Relaxed structures: AsP3

One point defect at a time was put into AsP3: As vacancy; P interstitial; As interstitial. The perfect cell has 36 atoms. Its lattice was held, and the atoms relaxed.

A neutral As vacancy in AsP3 (R3), 36-atom cell, relaxed in r2SCAN:
{"group": "R3", "cell": {"a": 13.715, "c": 13.679}, "sites": [["As", "3a", 0, 0, 0.3305], ["As", "3a", 0, 0, 0.996], ["As", "9b", 0.002, 0.6728, 0.8855], ["As", "9b", 0.0089, 0.34, 0.1125], ["P", "9b", 0.1638, 0.3558, 0.3617], ["P", "9b", 0.165, 0.3677, 0.6953], ["P", "9b", 0.1664, 0.7033, 0.1449], ["P", "9b", 0.1686, 0.0346, 0.2512], ["P", "9b", 0.169, 0.0321, 0.9167], ["P", "9b", 0.169, 0.7029, 0.8049], ["P", "9b", 0.1723, 0.3674, 0.0281], ["P", "9b", 0.1725, 0.7041, 0.4686], ["P", "9b", 0.1845, 0.4806, 0.2508]]}

A neutral As vacancy in AsP3 (R3), 36-atom cell, relaxed in PBEsol:
{"group": "R3", "cell": {"a": 13.525, "c": 13.098}, "sites": [["As", "3a", 0, 0, 0.0022], ["As", "3a", 0, 0, 0.3387], ["As", "9b", 0.001, 0.6722, 0.8928], ["As", "9b", 0.0098, 0.3398, 0.1221], ["P", "9b", 0.1609, 0.3495, 0.3605], ["P", "9b", 0.1667, 0.3631, 0.6915], ["P", "9b", 0.167, 0.6984, 0.1432], ["P", "9b", 0.1681, 0.6977, 0.8024], ["P", "9b", 0.1684, 0.0288, 0.9128], ["P", "9b", 0.1685, 0.0302, 0.2495], ["P", "9b", 0.1698, 0.6991, 0.4637], ["P", "9b", 0.1712, 0.3618, 0.0266], ["P", "9b", 0.1783, 0.4807, 0.2502]]}

A neutral P interstitial in AsP3 (R3), 36-atom cell, relaxed in r2SCAN:
37
Lattice="-3.9592 6.8575 -4.5595 -7.9184 0 4.5595 3.9592 6.8575 4.5595" pbc="T T T"
P -3.545 4.731 -1.155
P -5.958 7.481 -1.143
P -2.403 8.231 -1.11
As -3.968 6.799 -0.029
P -2.322 3.556 0.309
P -7.515 7.083 0.39
P -2.109 9.841 0.398
As -3.904 2.195 1.49
As -7.884 9.151 1.498
As -0.11 9.175 1.463
P -2.007 5.157 1.846
P 0.396 2.483 1.91
P -9.938 5.294 1.882
P -6.308 5.984 1.891
P 1.523 5.965 1.896
P -6.013 12.135 1.899
P -7.233 2.706 2.006
P -3.626 9.302 1.952
P -2.432 12.701 1.973
As -0.026 4.556 2.993
As -7.92 4.724 3.045
As -4.079 11.342 3.08
P -3.534 4.679 3.362
P -5.943 7.556 3.419
P 1.789 7.575 3.427
P -7.621 11.726 3.357
P -6.258 1.358 3.498
P -2.383 8.207 3.454
As 3.864 6.904 4.453
As -3.994 6.825 4.558
P -2.357 3.663 4.926
P -7.555 7.097 4.915
P -1.85 9.833 4.869
P -5.937 2.97 4.993
P 0.34 6.933 5.024
P -6.367 10.522 4.952
P -5.066 8.737 5.869

A neutral P interstitial in AsP3 (R3), 36-atom cell, relaxed in PBEsol:
37
Lattice="-3.9044 6.7626 -4.3659 -7.8087 0 4.3659 3.9044 6.7626 4.3659" pbc="T T T"
P -3.571 4.64 -1.161
P -5.868 7.438 -1.143
P -2.332 8.088 -1.089
As -0.102 0.061 0.021
As -3.924 6.701 0.052
P -2.263 3.443 0.224
P -7.463 6.975 0.342
P -2.086 9.78 0.352
As -3.867 2.164 1.521
As -0.126 9.066 1.489
As -7.746 9.024 1.553
P -1.958 5.122 1.7
P 0.353 2.455 1.793
P -9.804 5.283 1.754
P -6.176 5.838 1.756
P 1.564 5.864 1.78
P -2.387 12.494 1.847
P -3.641 9.153 1.854
P -7.126 2.658 1.964
As -0.014 4.519 2.951
As -7.824 4.666 3.016
As -4.039 11.177 3.072
P -3.516 4.557 3.164
P -5.814 7.474 3.223
P -7.607 11.568 3.189
P 1.772 7.555 3.255
P -2.294 8.052 3.276
P -6.077 1.276 3.357
As -3.908 6.657 4.403
P -1.829 9.769 4.628
P -2.257 3.584 4.712
P -7.475 7.002 4.669
P -6.27 10.367 4.676
P -5.804 2.992 4.77
P 0.209 6.813 4.799
P -5.017 8.552 5.649
P -2.024 5.288 6.17

A neutral As interstitial in AsP3 (R3), 36-atom cell, relaxed in r2SCAN:
37
Lattice="-3.9592 6.8575 -4.5595 -7.9184 0 4.5595 3.9592 6.8575 4.5595" pbc="T T T"
P -3.578 4.87 -1.071
P -2.454 8.368 -1.101
P -6.037 7.606 -1.035
As -4.003 6.954 0.018
P 0.064 7.328 0.199
As -11.605 6.885 0.279
P -2.054 10.013 0.378
P -2.478 3.804 0.513
P -7.576 7.067 0.493
P 0.901 5.603 1.176
As -3.998 2.3 1.495
As -7.985 9.145 1.63
As -0.087 9.238 1.563
P -7.427 2.375 1.945
P 0.275 2.493 1.929
P -3.573 9.475 1.922
P -6.342 5.954 2.005
P -6.01 12.148 2.03
P -2.401 12.893 1.974
P -9.814 5.213 2.056
P -2.286 5.347 2.08
As -0.218 4.632 2.97
As -7.84 4.422 3.093
As -3.989 11.5 3.081
P -6.11 7.639 3.447
P -2.321 8.355 3.354
P -6.166 1.352 3.534
P -3.775 4.802 3.647
As 2.305 7.871 3.601
P -7.467 11.627 3.652
As -4.106 6.989 4.654
P 0.45 7.12 4.943
P -1.99 9.851 4.931
P -5.986 2.997 5.024
P -2.46 3.712 5.079
P -6.227 10.498 5.116
P -5.212 6.119 6.685

A neutral As interstitial in AsP3 (R3), 36-atom cell, relaxed in PBEsol:
37
Lattice="-3.9044 6.7626 -4.3659 -7.8087 0 4.3659 3.9044 6.7626 4.3659" pbc="T T T"
As -3.673 6.762 -3.981
P -3.579 4.785 -1.078
P -2.337 8.212 -1.1
P -5.953 7.561 -1.016
As -3.937 6.858 0.092
P 0.047 7.198 0.245
P -1.958 9.953 0.291
P -2.401 3.721 0.462
P -7.534 6.951 0.456
P 0.92 5.429 1.165
As -3.965 2.287 1.53
As -7.9 9.039 1.647
As -0.045 9.128 1.61
P 0.197 2.413 1.827
P -3.546 9.343 1.759
P -9.659 5.184 1.916
P -6.208 5.847 1.92
P -2.341 12.684 1.854
P -2.241 5.35 1.959
As -0.25 4.519 2.989
As -3.951 11.336 3.035
As -7.709 4.333 3.06
P -2.193 8.222 3.121
P -6.081 1.257 3.348
P -6.021 7.603 3.305
P -3.793 4.728 3.449
P -7.417 11.426 3.439
As 2.232 7.864 3.47
As -3.993 6.927 4.499
P -5.954 3.026 4.749
P 0.345 7.005 4.708
P -1.964 9.77 4.672
P -2.404 3.634 4.815
P -6.038 10.288 4.851
P -2.005 5.294 6.246
P -3.494 9.05 6.167
P -5.091 6.051 6.468
